Relaxed structures: Hf5Ru4In

Films of Hf5Ru4In were cut with (110) or (101) faces. Each has the bulk's composition, and bare surfaces. Indices refer to the conventional cell of the ordered crystal (P4/mmm). The in-plane lattice was held at the bulk's, and all atoms relaxed.

Hf5Ru4In (P4/mmm), relaxed in PBEsol:
{"group": "P4/mmm", "cell": {"a": 3.18, "c": 17.297}, "sites": [["Hf", "1a", 0, 0, 0], ["Hf", "2g", 0, 0, 0.1872], ["Hf", "2g", 0, 0, 0.3745], ["In", "1d", 0.5, 0.5, 0.5], ["Ru", "2h", 0.5, 0.5, 0.0932], ["Ru", "2h", 0.5, 0.5, 0.2805]]}

The (110) surface of Hf5Ru4In (P4/mmm), 9.0 Å film, relaxed in r2SCAN:
40
Lattice="17.6326 0 0 0 4.5106 0 0 0 19.7636" pbc="T T F"
In 8.816 0 6.356
Hf 0 2.255 6.44
Hf 3.257 2.255 6.44
Hf 6.4 2.255 6.446
Hf 11.232 2.255 6.446
Hf 14.376 2.255 6.44
Ru 1.634 0 6.618
Ru 15.998 0 6.618
Ru 4.939 0 6.657
Ru 12.693 0 6.657
In 8.816 2.255 8.643
Hf 0 0 8.722
Hf 3.263 0 8.725
Hf 6.555 0 8.687
Hf 11.078 0 8.687
Hf 14.37 0 8.725
Ru 1.643 2.255 8.74
Ru 4.963 2.255 8.743
Ru 12.669 2.255 8.743
Ru 15.99 2.255 8.74
Ru 1.643 0 11.024
Ru 4.963 0 11.021
Ru 12.669 0 11.021
Ru 15.99 0 11.024
Hf 0 2.255 11.041
Hf 3.263 2.255 11.039
Hf 14.37 2.255 11.039
In 8.816 0 11.121
Hf 6.555 2.255 11.077
Hf 11.078 2.255 11.077
Ru 1.634 2.255 13.145
Ru 4.939 2.255 13.106
Ru 12.693 2.255 13.106
Ru 15.998 2.255 13.145
Hf 0 0 13.323
Hf 3.257 0 13.324
Hf 6.4 0 13.318
Hf 11.232 0 13.318
Hf 14.376 0 13.324
In 8.816 2.255 13.407

The (110) surface of Hf5Ru4In (P4/mmm), 9.0 Å film, relaxed in PBEsol:
40
Lattice="17.2974 0 0 0 4.4969 0 0 0 19.7636" pbc="T T F"
In 8.649 0 6.324
Hf 0 2.248 6.462
Hf 3.218 2.248 6.461
Hf 6.334 2.248 6.454
Hf 10.964 2.248 6.454
Hf 14.079 2.248 6.461
Ru 1.616 0 6.641
Ru 15.681 0 6.641
Ru 4.878 0 6.665
Ru 12.42 0 6.665
Hf 0 0 8.732
Hf 3.233 0 8.735
Hf 6.49 0 8.687
Hf 10.807 0 8.687
Hf 14.064 0 8.735
Ru 1.629 2.248 8.744
Ru 4.916 2.248 8.745
In 8.649 2.248 8.664
Ru 12.381 2.248 8.745
Ru 15.669 2.248 8.744
Ru 1.629 0 11.019
Ru 4.916 0 11.019
Ru 12.381 0 11.019
Ru 15.669 0 11.019
Hf 0 2.248 11.031
Hf 3.233 2.248 11.028
Hf 14.064 2.248 11.028
In 8.649 0 11.099
Hf 6.49 2.248 11.076
Hf 10.807 2.248 11.076
Ru 1.616 2.248 13.122
Ru 4.878 2.248 13.098
Ru 12.42 2.248 13.098
Ru 15.681 2.248 13.122
Hf 0 0 13.301
Hf 3.218 0 13.303
Hf 6.334 0 13.31
Hf 10.964 0 13.31
Hf 14.079 0 13.303
In 8.649 2.248 13.439

The (101) surface of Hf5Ru4In (P4/mmm), 9.4 Å film, relaxed in r2SCAN:
30
Lattice="17.9185 0 0 0 3.1895 0 0 0 21.8181" pbc="T T F"
Ru 1.201 1.595 6.695
Hf 10.783 0 6.903
Ru 4.644 1.595 7.35
Hf 14.042 0 7.353
In 8.273 1.595 7.552
Hf 17.361 0 7.658
Hf 2.676 0 8.207
Ru 12.214 1.595 8.487
Hf 5.892 0 8.842
Ru 15.369 1.595 9.003
Ru 0.663 1.595 9.598
Hf 10.188 0 9.808
Ru 3.951 1.595 10.234
Hf 13.485 0 10.461
Hf 16.725 0 10.909
In 7.766 1.595 10.909
Hf 2.047 0 11.357
Ru 11.581 1.595 11.584
Hf 5.344 0 12.01
Ru 14.869 1.595 12.22
Ru 0.163 1.595 12.815
Hf 9.639 0 12.976
Ru 3.318 1.595 13.331
Hf 12.856 0 13.611
Hf 16.089 0 14.16
In 7.259 1.595 14.267
Hf 1.489 0 14.465
Ru 10.887 1.595 14.468
Hf 4.748 0 14.915
Ru 14.331 1.595 15.123

The (101) surface of Hf5Ru4In (P4/mmm), 9.4 Å film, relaxed in PBEsol:
30
Lattice="17.5872 0 0 0 3.1798 0 0 0 21.8181" pbc="T T F"
Ru 1.231 1.59 6.741
Hf 10.591 0 6.858
Hf 13.779 0 7.347
Ru 4.63 1.59 7.392
In 8.08 1.59 7.468
Hf 17.05 0 7.681
Hf 2.668 0 8.251
Ru 11.958 1.59 8.481
Hf 5.841 0 8.903
Ru 15.089 1.59 9.011
Ru 0.674 1.59 9.611
Hf 9.968 0 9.745
Ru 3.928 1.59 10.262
Hf 13.213 0 10.44
Hf 16.416 0 10.909
In 7.622 1.59 10.909
Hf 2.031 0 11.378
Ru 11.317 1.59 11.556
Hf 5.277 0 12.074
Ru 14.571 1.59 12.208
Ru 0.156 1.59 12.807
Hf 9.404 0 12.915
Ru 3.286 1.59 13.337
Hf 12.576 0 13.567
Hf 15.782 0 14.137
In 7.164 1.59 14.351
Ru 10.614 1.59 14.426
Hf 1.465 0 14.471
Hf 4.654 0 14.96
Ru 14.013 1.59 15.077
